Relaxed structures: CoNi2InSb

In CoNi2InSb, one In atom in 6 was replaced by Cd, Sn or Hg. All runs used one cell of 30 atoms, in which the atoms and the lattice relaxed.

Cd substituting for In in CoNi2InSb (P-6m2), 1 in 6, relaxed in PBEsol:
{"group": "P-62m", "cell": {"a": 7.144, "c": 10.243}, "sites": [["Cd", "1a", 0, 0, 0], ["Co", "2e", 0, 0, 0.2525], ["Co", "4h", "1/3", "2/3", 0.2504], ["In", "1b", 0, 0, 0.5], ["In", "2c", "1/3", "2/3", 0], ["In", "2d", "1/3", "2/3", 0.5], ["Ni", "6i", 0, 0.3343, 0.3715], ["Ni", "6i", 0, 0.3358, 0.1295], ["Sb", "6i", 0, 0.6678, 0.2462]]}

Sn substituting for In in CoNi2InSb (P-6m2), 1 in 6, spin-polarized, relaxed in PBEsol:
{"group": "P-62m", "cell": {"a": 7.143, "c": 10.232}, "sites": [["Co", "2e", 0, 0, 0.2476], ["Co", "4h", "1/3", "2/3", 0.2492], ["In", "1b", 0, 0, 0.5], ["In", "2c", "1/3", "2/3", 0], ["In", "2d", "1/3", "2/3", 0.5], ["Ni", "6i", 0, 0.3292, 0.1271], ["Ni", "6i", 0, 0.3325, 0.3711], ["Sb", "6i", 0, 0.6654, 0.2536], ["Sn", "1a", 0, 0, 0]]}

Hg substituting for In in CoNi2InSb (P-6m2), 1 in 6, spin-polarized, relaxed in PBEsol:
{"group": "P-62m", "cell": {"a": 7.146, "c": 10.247}, "sites": [["Co", "2e", 0, 0, 0.2514], ["Co", "4h", "1/3", "2/3", 0.249], ["Hg", "1a", 0, 0, 0], ["In", "1b", 0, 0, 0.5], ["In", "2c", "1/3", "2/3", 0], ["In", "2d", "1/3", "2/3", 0.5], ["Ni", "6i", 0, 0.3342, 0.3718], ["Ni", "6i", 0, 0.3349, 0.1296], ["Sb", "6i", 0, 0.6669, 0.2498]]}
